Relaxed structures: PbGa2O4

In PbGa2O4, every Ga atom was replaced by Al, Fe or In. Each began in the structure of PbGa2O4, and the atoms and the lattice relaxed within its symmetry.

PbFe2O4 (Ama2), spin-polarized, not the ground state, relaxed in PBEsol (VASP):
{"group": "Ama2", "cell": {"a": 8.582, "b": 9.383, "c": 5.362}, "sites": [["Fe", "8c", 0.0507, 0.3243, 0.9638], ["O", "4a", 0, 0, 0.3166], ["O", "4b", 0.25, 0.3038, 0.8158], ["O", "8c", 0.0659, 0.3232, 0.3122], ["Pb", "4b", 0.25, 0.4743, 0.5066]]}

PbAl2O4 (Cc), held on the lattice of PbGa2O4, relaxed in PBEsol (VASP):
{"group": "Cc", "cell": {"a": 5.253, "b": 9.368, "c": 8.564, "beta": 90.0}, "sites": [["Al", "4a", 0.4578, 0.1716, 0.5604], ["Al", "4a", 0.4578, 0.1717, 0.9521], ["O", "4a", 0.2945, 0.3055, 0.4514], ["O", "4a", 0.2945, 0.3056, 0.0611], ["O", "4a", 0.3424, 0.1871, 0.7563], ["O", "4a", 0.3541, 0, 0.0063], ["Pb", "4a", 0.4896, 0.4584, 0.2562]]}
